Crystal record: EuLaAu7 (R-3m)

The starting structure is that of La2Ir7 (R-3m), with the La on one of its sites replaced by Eu, and Ir replaced by Au.

Method
VASP relaxed the atoms and the lattice in PBE+U, with PBE PAW potentials (La, Eu, Au), a 520 eV cutoff, Gaussian smearing of 0.1 eV, U = 6 eV on Eu f and 5×5×5 k-points along the computed cell's own vectors. The spins are collinear and spin–orbit coupling is left out, so no moment has an orbital part. An atom's moment is the part within a sphere round it, so the atoms' moments needn't add up to the cell's. In a test, a search of spin orders like the one below ended with antiparallel spins for three in four known antiferromagnets, and with parallel ones for seven in eight ferromagnets.

Computing times, on virtual CPUs of a shared Intel Xeon server
Method | k-points | Work | Runs | Total CPU time
PBE+U (VASP) | 5×5×5 | 1 cell of 18 atoms, relaxed | 6 | 19 h
A total includes any relaxation, mostly from another method's geometry, and further runs for band edges, spin states, other properties or references, whose cells and meshes can differ.

The PBE+U formation energy is against the pure elements, each relaxed by the same method, and has no fitted corrections. In a test on known compounds, such values lay typically 0.05 eV per atom from measured enthalpies, and over 0.18 in one case of ten. It doesn't show whether the crystal is stable against other compounds.

Results
Property | Method and value
Net spin moment of the 18-atom cell | PBE+U gives 14.52 μB
Formation energy | PBE+U gives −0.509 eV/atom
Volume | PBE+U gives 22.17 Å³ per atom

In PBE+U the state given has parallel spins, and no gap or one of under 0.1 eV. Its spins started with sizes of 7 μB on Eu. The crystal was first relaxed from a start with parallel spins, and one other pattern of signs was then tried at that geometry. The first state is the one given. The other had antiparallel spins that cancel, and lay 2 meV per atom of Eu above it. So small a difference leaves the true order open. The relaxation kept the symmetry of the atoms and their starting spins. Any distortions of under 0.02 Å were then averaged out.

Structure
The crystal is trigonal (R-3m). Its 18-atom cell in POSCAR format:
EuLaAu7
1.0
2.8918 5.0087 0
-2.8918 5.0087 0
0 -3.3392 13.7774
La Eu Au
2 2 14
Direct
0.1494 0.1494 0.4481
0.8506 0.8506 0.5519
0.0505 0.0505 0.1515
0.9495 0.9495 0.8485
0.5 0.5 0.5
0.2776 0.2776 0.8327
0.7224 0.7224 0.1673
0.3893 0.3893 0.1678
0.6107 0.6107 0.8322
0 0.5 0
0.5 0.5 0
0.5 0 0
0.6147 0.1068 0.3362
0.1068 0.6147 0.3362
0.6147 0.6147 0.3362
0.3853 0.8932 0.6638
0.8932 0.3853 0.6638
0.3853 0.3853 0.6638

Spin moments in μB, in the same order of atoms:
PBE+U: 0.02 0.02 6.74 6.74 0.00 0.00 0.00 0.00 0.00 0.01 0.01 0.01 0.01 0.01 0.01 0.01 0.01 0.01